In3BSbAs3 (R3m)

In3BSbAs3 was derived from In3GaPAs3 (R3m; itself made from InAs by substitution) by replacing P by Sb, then replacing Ga by B.

Structure relaxed by r2SCAN in our DFT code. Relaxed separately: PBEsol (our DFT code), the machine-learned potential PET-OMat-S and GAM (VASP).

Computing times, on virtual CPUs of a shared AMD EPYC server
Method | k-points | One run
r2SCAN (our DFT code) | 10×10×10 | 3.3 min on 1 CPU
PBEsol (our DFT code) | 10×10×10 | 2.1 min on 1 CPU
GAM (VASP) | 10×10×10 | not given
HSE06 (our DFT code) | 10×10×10 | 1.9 min on 16 CPUs
PET-OMat-S | n/a | under 1 s on 1 CPU
One run is the wall time to compute the 8-atom cell from scratch, at fixed geometry with those k-points, plus any analysis of its bands, orbitals and charges, which differs between methods.

The hardness isn't simulated, but is estimated as 0.151 times the shear modulus, by Teter's empirical rule. In tests on known covalent crystals, that was typically within 20% of the measured hardness, and at times 50% off. It leaves out the hardening of real samples by alloying, dopants and other defects. GAM is a nonseparable gradient functional of the Minnesota family, made for molecules, including those with transition metals. The density of states is a broadened average over interpolated bands, and can be 20% or more from the value at the Fermi level itself. A review of the runs doubts the band gap and density of states from r2SCAN (our DFT code), as a threshold in the analysis may have set a very small gap to zero, or decided whether a gap counts as direct.

data_In3BSbAs3
_symmetry_space_group_name_H-M 'R3m'
_symmetry_Int_Tables_number 160
_cell_length_a 4.166
_cell_length_b 4.166
_cell_length_c 41.478
_cell_angle_alpha 90
_cell_angle_beta 90
_cell_angle_gamma 120
loop_
_atom_site_label
_atom_site_fract_x
_atom_site_fract_y
_atom_site_fract_z
Sb1 0 0 0.2588
B1 0 0 0.9426
As1 0 0 0.9925
As2 0 0 0.7462
As3 0 0 0.4998
In1 0 0 0.6831
In2 0 0 0.4366
In3 0 0 0.1904

At 0 K, r2SCAN finds no imaginary vibration at the zone centre.

Property | r2SCAN | PBEsol | PET-OMat-S | GAM
Formation energy (eV/atom) | −0.106 | 0.050 | 0.023 | 0.169
Volume per atom (Å³) | 25.97 | 25.59 | 26.80 | 27.70
Bulk modulus (GPa) | n/a | 61 | 54 | n/a
Vickers hardness estimate (GPa) | n/a | 4.6 | 4.3 | n/a
Density of states at E_F (states/eV per atom) | 0.02 | 0.03 | n/a | 0.04
Shear modulus (GPa) | n/a | 30 | 28 | n/a
Debye temperature from elasticity (K) | n/a | 260 | 253 | n/a

It has no band gap in r2SCAN.